Relaxed structures: MgZnO2

Biaxial strain was applied to MgZnO2 in the (010) plane. Positive strain is tensile. Indices refer to the conventional cell of the ordered crystal (Pm). On the hexagonal axes of the simpler crystal in which Mg and Zn aren't told apart, (010) is of the type {11-20}. The atoms and the rest of the lattice relaxed, so that the only stress is the imposed one.

MgZnO2 (Pm), relaxed in PBEsol (VASP):
{"group": "Pm", "cell": {"a": 5.633, "b": 3.268, "c": 10.307, "beta": 90.01}, "sites": [["Mg", "1a", 0.1693, 0, 0.2516], ["Mg", "1a", 0.8305, 0, 0.5023], ["Mg", "1b", 0.3356, 0.5, 0.5035], ["Mg", "1b", 0.6691, 0.5, 0.7529], ["O", "1a", 0.1664, 0, 0.5555], ["O", "1a", 0.1681, 0, 0.0598], ["O", "1a", 0.8324, 0, 0.8078], ["O", "1a", 0.8343, 0, 0.3098], ["O", "1b", 0.3314, 0.5, 0.3111], ["O", "1b", 0.3332, 0.5, 0.8061], ["O", "1b", 0.6664, 0.5, 0.0574], ["O", "1b", 0.6678, 0.5, 0.5612], ["Zn", "1a", 0.1646, 0, 0.7487], ["Zn", "1a", 0.8356, 0, 0.0005], ["Zn", "1b", 0.3305, 0.5, 0.9988], ["Zn", "1b", 0.6646, 0.5, 0.2516]]}

MgZnO2 (Pm), relaxed in PBE (SIESTA):
{"group": "Pm", "cell": {"a": 5.725, "b": 3.32, "c": 10.412, "beta": 90.02}, "sites": [["Mg", "1a", 0.1691, 0, 0.2513], ["Mg", "1a", 0.8305, 0, 0.5027], ["Mg", "1b", 0.3357, 0.5, 0.504], ["Mg", "1b", 0.6692, 0.5, 0.7545], ["O", "1a", 0.1665, 0, 0.5548], ["O", "1a", 0.1675, 0, 0.0589], ["O", "1a", 0.8336, 0, 0.8078], ["O", "1a", 0.834, 0, 0.309], ["O", "1b", 0.3316, 0.5, 0.3102], ["O", "1b", 0.3328, 0.5, 0.8061], ["O", "1b", 0.6664, 0.5, 0.0571], ["O", "1b", 0.6678, 0.5, 0.5614], ["Zn", "1a", 0.1653, 0, 0.7487], ["Zn", "1a", 0.8344, 0, 0.0011], ["Zn", "1b", 0.331, 0.5, 0.9993], ["Zn", "1b", 0.6645, 0.5, 0.2519]]}

MgZnO2 (Pm), -1% biaxial strain in the (010) plane, relaxed in PBEsol (VASP):
{"group": "Pm", "cell": {"a": 5.577, "b": 3.304, "c": 10.204, "beta": 90.01}, "sites": [["Mg", "1a", 0.1703, 0, 0.2527], ["Mg", "1a", 0.829, 0, 0.5031], ["Mg", "1b", 0.3346, 0.5, 0.5042], ["Mg", "1b", 0.6703, 0.5, 0.7539], ["O", "1a", 0.1685, 0, 0.5544], ["O", "1a", 0.1707, 0, 0.0595], ["O", "1a", 0.8304, 0, 0.8069], ["O", "1a", 0.8318, 0, 0.3091], ["O", "1b", 0.3293, 0.5, 0.3105], ["O", "1b", 0.3308, 0.5, 0.8053], ["O", "1b", 0.6688, 0.5, 0.0563], ["O", "1b", 0.6699, 0.5, 0.5609], ["Zn", "1a", 0.1661, 0, 0.7491], ["Zn", "1a", 0.8347, 0, 0.0012], ["Zn", "1b", 0.329, 0.5, 0.9996], ["Zn", "1b", 0.6659, 0.5, 0.2522]]}

MgZnO2 (Pm), -1% biaxial strain in the (010) plane, relaxed in PBE (SIESTA):
{"group": "Pm", "cell": {"a": 5.668, "b": 3.359, "c": 10.308, "beta": 90.02}, "sites": [["Mg", "1a", 0.1699, 0, 0.2523], ["Mg", "1a", 0.8293, 0, 0.5037], ["Mg", "1b", 0.335, 0.5, 0.5047], ["Mg", "1b", 0.6702, 0.5, 0.7555], ["O", "1a", 0.1689, 0, 0.5536], ["O", "1a", 0.1703, 0, 0.0584], ["O", "1a", 0.8313, 0, 0.3085], ["O", "1a", 0.8313, 0, 0.8068], ["O", "1b", 0.3291, 0.5, 0.3095], ["O", "1b", 0.3302, 0.5, 0.8051], ["O", "1b", 0.6691, 0.5, 0.056], ["O", "1b", 0.6701, 0.5, 0.561], ["Zn", "1a", 0.1665, 0, 0.749], ["Zn", "1a", 0.8339, 0, 0.0016], ["Zn", "1b", 0.3295, 0.5, 0.0001], ["Zn", "1b", 0.6654, 0.5, 0.2528]]}

MgZnO2 (Pm), +1% biaxial strain in the (010) plane, relaxed in PBEsol (VASP):
{"group": "Pm", "cell": {"a": 5.689, "b": 3.234, "c": 10.41, "beta": 90.01}, "sites": [["Mg", "1a", 0.1685, 0, 0.2507], ["Mg", "1a", 0.8318, 0, 0.5017], ["Mg", "1b", 0.3366, 0.5, 0.5029], ["Mg", "1b", 0.6681, 0.5, 0.752], ["O", "1a", 0.1646, 0, 0.5566], ["O", "1a", 0.1657, 0, 0.0602], ["O", "1a", 0.8343, 0, 0.8085], ["O", "1a", 0.8366, 0, 0.3104], ["O", "1b", 0.3335, 0.5, 0.3116], ["O", "1b", 0.3353, 0.5, 0.8069], ["O", "1b", 0.664, 0.5, 0.0583], ["O", "1b", 0.6659, 0.5, 0.5616], ["Zn", "1a", 0.1633, 0, 0.7484], ["Zn", "1a", 0.8363, 0, 0.9998], ["Zn", "1b", 0.3318, 0.5, 0.998], ["Zn", "1b", 0.6636, 0.5, 0.2512]]}

MgZnO2 (Pm), +1% biaxial strain in the (010) plane, relaxed in PBE (SIESTA):
{"group": "Pm", "cell": {"a": 5.782, "b": 3.288, "c": 10.516, "beta": 90.02}, "sites": [["Mg", "1a", 0.1691, 0, 0.2502], ["Mg", "1a", 0.832, 0, 0.5017], ["Mg", "1b", 0.3368, 0.5, 0.5034], ["Mg", "1b", 0.6684, 0.5, 0.7533], ["O", "1a", 0.1649, 0, 0.5561], ["O", "1a", 0.1649, 0, 0.0592], ["O", "1a", 0.835, 0, 0.8087], ["O", "1a", 0.8368, 0, 0.3093], ["O", "1b", 0.3338, 0.5, 0.3107], ["O", "1b", 0.335, 0.5, 0.8068], ["O", "1b", 0.6635, 0.5, 0.0581], ["O", "1b", 0.6664, 0.5, 0.5614], ["Zn", "1a", 0.1635, 0, 0.7489], ["Zn", "1a", 0.8349, 0, 0.0009], ["Zn", "1b", 0.3312, 0.5, 0.9985], ["Zn", "1b", 0.6639, 0.5, 0.2515]]}

MgZnO2 (Pm), +2% biaxial strain in the (010) plane, relaxed in PBEsol (VASP):
{"group": "Pm", "cell": {"a": 5.746, "b": 3.203, "c": 10.513, "beta": 90.01}, "sites": [["Mg", "1a", 0.1677, 0, 0.25], ["Mg", "1a", 0.8329, 0, 0.5011], ["Mg", "1b", 0.3374, 0.5, 0.5024], ["Mg", "1b", 0.6671, 0.5, 0.7513], ["O", "1a", 0.1629, 0, 0.5574], ["O", "1a", 0.1636, 0, 0.0605], ["O", "1a", 0.8361, 0, 0.8091], ["O", "1a", 0.8386, 0, 0.3109], ["O", "1b", 0.3353, 0.5, 0.312], ["O", "1b", 0.3372, 0.5, 0.8076], ["O", "1b", 0.6621, 0.5, 0.059], ["O", "1b", 0.6642, 0.5, 0.562], ["Zn", "1a", 0.1622, 0, 0.748], ["Zn", "1a", 0.8372, 0, 0.9992], ["Zn", "1b", 0.3329, 0.5, 0.9974], ["Zn", "1b", 0.6627, 0.5, 0.2506]]}

MgZnO2 (Pm), +2% biaxial strain in the (010) plane, relaxed in PBE (SIESTA):
{"group": "Pm", "cell": {"a": 5.84, "b": 3.255, "c": 10.62, "beta": 90.02}, "sites": [["Mg", "1a", 0.168, 0, 0.2497], ["Mg", "1a", 0.833, 0, 0.5012], ["Mg", "1b", 0.3377, 0.5, 0.5028], ["Mg", "1b", 0.6678, 0.5, 0.7527], ["O", "1a", 0.1627, 0, 0.0597], ["O", "1a", 0.1632, 0, 0.5569], ["O", "1a", 0.8371, 0, 0.8092], ["O", "1a", 0.8384, 0, 0.31], ["O", "1b", 0.3354, 0.5, 0.3112], ["O", "1b", 0.3371, 0.5, 0.8076], ["O", "1b", 0.6615, 0.5, 0.0588], ["O", "1b", 0.6646, 0.5, 0.562], ["Zn", "1a", 0.163, 0, 0.7484], ["Zn", "1a", 0.836, 0, 0.9999], ["Zn", "1b", 0.332, 0.5, 0.9978], ["Zn", "1b", 0.6626, 0.5, 0.2508]]}

MgZnO2 (Pm), +2% biaxial strain in the (010) plane, other dimensions held, relaxed in PBEsol (VASP):
{"group": "Pm", "cell": {"a": 5.746, "b": 3.268, "c": 10.513, "beta": 90.01}, "sites": [["Mg", "1a", 0.1686, 0, 0.2504], ["Mg", "1a", 0.8317, 0, 0.5017], ["Mg", "1b", 0.3364, 0.5, 0.503], ["Mg", "1b", 0.6682, 0.5, 0.752], ["O", "1a", 0.1647, 0, 0.557], ["O", "1a", 0.1658, 0, 0.0598], ["O", "1a", 0.8344, 0, 0.8086], ["O", "1a", 0.8363, 0, 0.3103], ["O", "1b", 0.3336, 0.5, 0.3114], ["O", "1b", 0.3351, 0.5, 0.8071], ["O", "1b", 0.6643, 0.5, 0.0583], ["O", "1b", 0.6659, 0.5, 0.5616], ["Zn", "1a", 0.1634, 0, 0.7487], ["Zn", "1a", 0.8362, 0, 0.9997], ["Zn", "1b", 0.3318, 0.5, 0.9979], ["Zn", "1b", 0.6637, 0.5, 0.2511]]}

MgZnO2 (Pm), +2% biaxial strain in the (010) plane, other dimensions held, relaxed in PBE (SIESTA):
{"group": "Pm", "cell": {"a": 5.84, "b": 3.32, "c": 10.62, "beta": 90.02}, "sites": [["Mg", "1a", 0.1685, 0, 0.2502], ["Mg", "1a", 0.8317, 0, 0.5019], ["Mg", "1b", 0.3366, 0.5, 0.5033], ["Mg", "1b", 0.6685, 0.5, 0.7535], ["O", "1a", 0.1648, 0, 0.5564], ["O", "1a", 0.1651, 0, 0.0591], ["O", "1a", 0.8354, 0, 0.8086], ["O", "1a", 0.836, 0, 0.3094], ["O", "1b", 0.3336, 0.5, 0.3106], ["O", "1b", 0.3349, 0.5, 0.8072], ["O", "1b", 0.6641, 0.5, 0.0581], ["O", "1b", 0.666, 0.5, 0.5617], ["Zn", "1a", 0.1643, 0, 0.7487], ["Zn", "1a", 0.8351, 0, 0.0002], ["Zn", "1b", 0.3319, 0.5, 0.9986], ["Zn", "1b", 0.6636, 0.5, 0.2512]]}
